Relaxed structures: Ti2Te3

Biaxial strain was applied to Ti2Te3 in the (10-10) plane. Positive strain is tensile. The atoms and the rest of the lattice relaxed, so that the only stress is the imposed one.

Ti2Te3 (R-3), relaxed in r2SCAN:
{"group": "R-3", "cell": {"a": 6.796, "c": 19.009}, "sites": [["Te", "18f", 0.0018, 0.3438, 0.9197], ["Ti", "3a", 0, 0, 0], ["Ti", "3b", 0, 0, 0.5], ["Ti", "6c", 0, 0, 0.1598]]}

Ti2Te3 (R-3), relaxed in HSE06:
{"group": "R-3", "cell": {"a": 6.736, "c": 18.812}, "sites": [["Te", "18f", 0.0023, 0.656, 0.9204], ["Ti", "3a", 0, 0, 0], ["Ti", "3b", 0, 0, 0.5], ["Ti", "6c", 0, 0, 0.1585]]}

Ti2Te3 (R-3), -3% biaxial strain in the (10-10) plane, relaxed in r2SCAN:
{"group": "P-1", "cell": {"a": 6.591, "b": 6.851, "c": 7.258, "alpha": 62.56, "beta": 63.0, "gamma": 61.25}, "sites": [["Te", "2i", 0.0799, 0.7351, 0.7647], ["Te", "2i", 0.2629, 0.5756, 0.2348], ["Te", "2i", 0.4315, 0.0764, 0.7609], ["Ti", "1a", 0, 0, 0], ["Ti", "1h", 0.5, 0.5, 0.5], ["Ti", "2i", 0.1552, 0.163, 0.5197]]}

Ti2Te3 (R-3), -3% biaxial strain in the (10-10) plane, relaxed in PBEsol:
{"group": "P-1", "cell": {"a": 6.436, "b": 6.702, "c": 7.14, "alpha": 62.76, "beta": 63.22, "gamma": 61.32}, "sites": [["Te", "2i", 0.0775, 0.7293, 0.7709], ["Te", "2i", 0.2683, 0.5729, 0.2285], ["Te", "2i", 0.4353, 0.0732, 0.7664], ["Ti", "1a", 0, 0, 0], ["Ti", "1h", 0.5, 0.5, 0.5], ["Ti", "2i", 0.1558, 0.1633, 0.5197]]}

Ti2Te3 (R-3), -3% biaxial strain in the (10-10) plane, relaxed in HSE06:
{"group": "P-1", "cell": {"a": 6.534, "b": 6.792, "c": 7.185, "alpha": 62.47, "beta": 62.96, "gamma": 61.28}, "sites": [["Te", "2i", 0.0718, 0.4267, 0.7682], ["Te", "2i", 0.2699, 0.9253, 0.2381], ["Te", "2i", 0.421, 0.7324, 0.767], ["Ti", "1a", 0, 0, 0], ["Ti", "1h", 0.5, 0.5, 0.5], ["Ti", "2i", 0.1622, 0.1641, 0.5231]]}

Ti2Te3 (R-3), -1.5% biaxial strain in the (10-10) plane, relaxed in r2SCAN:
{"group": "P-1", "cell": {"a": 6.693, "b": 6.821, "c": 7.356, "alpha": 62.73, "beta": 62.94, "gamma": 60.62}, "sites": [["Te", "2i", 0.0759, 0.4243, 0.7622], ["Te", "2i", 0.2651, 0.9226, 0.2398], ["Te", "2i", 0.4224, 0.7365, 0.7621], ["Ti", "1a", 0, 0, 0], ["Ti", "1h", 0.5, 0.5, 0.5], ["Ti", "2i", 0.1614, 0.1612, 0.5202]]}

Ti2Te3 (R-3), -1.5% biaxial strain in the (10-10) plane, relaxed in PBEsol:
{"group": "P-1", "cell": {"a": 6.536, "b": 6.666, "c": 7.236, "alpha": 62.93, "beta": 63.15, "gamma": 60.64}, "sites": [["Te", "2i", 0.0762, 0.7305, 0.7684], ["Te", "2i", 0.2682, 0.5728, 0.2314], ["Te", "2i", 0.431, 0.0742, 0.7662], ["Ti", "1a", 0, 0, 0], ["Ti", "1h", 0.5, 0.5, 0.5], ["Ti", "2i", 0.1579, 0.1615, 0.5196]]}

Ti2Te3 (R-3), -1.5% biaxial strain in the (10-10) plane, relaxed in HSE06:
{"group": "P-1", "cell": {"a": 6.635, "b": 6.762, "c": 7.281, "alpha": 62.66, "beta": 62.9, "gamma": 60.64}, "sites": [["Te", "2i", 0.0745, 0.4265, 0.7648], ["Te", "2i", 0.267, 0.924, 0.2384], ["Te", "2i", 0.4236, 0.7337, 0.7642], ["Ti", "1a", 0, 0, 0], ["Ti", "1h", 0.5, 0.5, 0.5], ["Ti", "2i", 0.1607, 0.1613, 0.5239]]}

Ti2Te3 (R-3), +1.5% biaxial strain in the (10-10) plane, relaxed in r2SCAN:
{"group": "P-1", "cell": {"a": 6.774, "b": 6.774, "c": 7.518, "alpha": 63.55, "beta": 63.55, "gamma": 61.21}, "sites": [["Te", "2i", 0.081, 0.7394, 0.7561], ["Te", "2i", 0.2584, 0.5793, 0.242], ["Te", "2i", 0.4252, 0.0782, 0.756], ["Ti", "1a", 0, 0, 0], ["Ti", "1h", 0.5, 0.5, 0.5], ["Ti", "2i", 0.1577, 0.1629, 0.5208]]}

Ti2Te3 (R-3), +1.5% biaxial strain in the (10-10) plane, relaxed in PBEsol:
{"group": "P-1", "cell": {"a": 6.609, "b": 6.611, "c": 7.393, "alpha": 63.79, "beta": 63.79, "gamma": 61.25}, "sites": [["Te", "2i", 0.0779, 0.733, 0.7625], ["Te", "2i", 0.2641, 0.5768, 0.2354], ["Te", "2i", 0.4288, 0.0744, 0.7625], ["Ti", "1a", 0, 0, 0], ["Ti", "1h", 0.5, 0.5, 0.5], ["Ti", "2i", 0.1591, 0.1627, 0.5193]]}

Ti2Te3 (R-3), +1.5% biaxial strain in the (10-10) plane, relaxed in HSE06:
{"group": "P-1", "cell": {"a": 6.716, "b": 6.716, "c": 7.442, "alpha": 63.49, "beta": 63.49, "gamma": 61.2}, "sites": [["Te", "2i", 0.0765, 0.4277, 0.7582], ["Te", "2i", 0.2626, 0.92, 0.2426], ["Te", "2i", 0.4226, 0.7383, 0.7604], ["Ti", "1a", 0, 0, 0], ["Ti", "1h", 0.5, 0.5, 0.5], ["Ti", "2i", 0.1628, 0.1565, 0.5253]]}

Ti2Te3 (R-3), +3% biaxial strain in the (10-10) plane, relaxed in r2SCAN:
{"group": "P-1", "cell": {"a": 6.756, "b": 6.757, "c": 7.583, "alpha": 64.19, "beta": 64.19, "gamma": 62.39}, "sites": [["Te", "2i", 0.0834, 0.7408, 0.7529], ["Te", "2i", 0.2553, 0.5823, 0.2432], ["Te", "2i", 0.4259, 0.0782, 0.7527], ["Ti", "1a", 0, 0, 0], ["Ti", "1h", 0.5, 0.5, 0.5], ["Ti", "2i", 0.155, 0.1664, 0.521]]}

Ti2Te3 (R-3), +3% biaxial strain in the (10-10) plane, relaxed in PBEsol:
{"group": "P-1", "cell": {"a": 6.588, "b": 6.59, "c": 7.457, "alpha": 64.45, "beta": 64.45, "gamma": 62.48}, "sites": [["Te", "2i", 0.0807, 0.734, 0.7593], ["Te", "2i", 0.2603, 0.5805, 0.2367], ["Te", "2i", 0.4302, 0.0738, 0.7592], ["Ti", "1a", 0, 0, 0], ["Ti", "1h", 0.5, 0.5, 0.5], ["Ti", "2i", 0.1576, 0.1654, 0.519]]}

Ti2Te3 (R-3), +3% biaxial strain in the (10-10) plane, relaxed in HSE06:
{"group": "P-1", "cell": {"a": 6.7, "b": 6.701, "c": 7.508, "alpha": 64.11, "beta": 64.11, "gamma": 62.37}, "sites": [["Te", "2i", 0.076, 0.4291, 0.7554], ["Te", "2i", 0.2601, 0.9175, 0.2469], ["Te", "2i", 0.4194, 0.7412, 0.7592], ["Ti", "1a", 0, 0, 0], ["Ti", "1h", 0.5, 0.5, 0.5], ["Ti", "2i", 0.1676, 0.1551, 0.5259]]}

Ti2Te3 (R-3), +3% biaxial strain in the (10-10) plane, other dimensions held, relaxed in r2SCAN:
{"group": "P-1", "cell": {"a": 6.847, "b": 6.847, "c": 7.616, "alpha": 63.72, "beta": 63.72, "gamma": 61.48}, "sites": [["Te", "2i", 0.0803, 0.4234, 0.7519], ["Te", "2i", 0.2569, 0.9167, 0.248], ["Te", "2i", 0.4185, 0.7455, 0.7545], ["Ti", "1a", 0, 0, 0], ["Ti", "1h", 0.5, 0.5, 0.5], ["Ti", "2i", 0.164, 0.1564, 0.5211]]}

Ti2Te3 (R-3), +3% biaxial strain in the (10-10) plane, other dimensions held, relaxed in PBEsol:
{"group": "P-1", "cell": {"a": 6.685, "b": 6.685, "c": 7.492, "alpha": 63.93, "beta": 63.93, "gamma": 61.48}, "sites": [["Te", "2i", 0.0763, 0.427, 0.7585], ["Te", "2i", 0.2632, 0.9198, 0.2416], ["Te", "2i", 0.4208, 0.7403, 0.7607], ["Ti", "1a", 0, 0, 0], ["Ti", "1h", 0.5, 0.5, 0.5], ["Ti", "2i", 0.1634, 0.1586, 0.519]]}

Ti2Te3 (R-3), +3% biaxial strain in the (10-10) plane, other dimensions held, relaxed in HSE06:
{"group": "P-1", "cell": {"a": 6.787, "b": 6.787, "c": 7.537, "alpha": 63.67, "beta": 63.67, "gamma": 61.48}, "sites": [["Te", "2i", 0.0784, 0.4261, 0.7545], ["Te", "2i", 0.2583, 0.9176, 0.2474], ["Te", "2i", 0.4203, 0.7422, 0.7568], ["Ti", "1a", 0, 0, 0], ["Ti", "1h", 0.5, 0.5, 0.5], ["Ti", "2i", 0.1642, 0.1561, 0.5259]]}
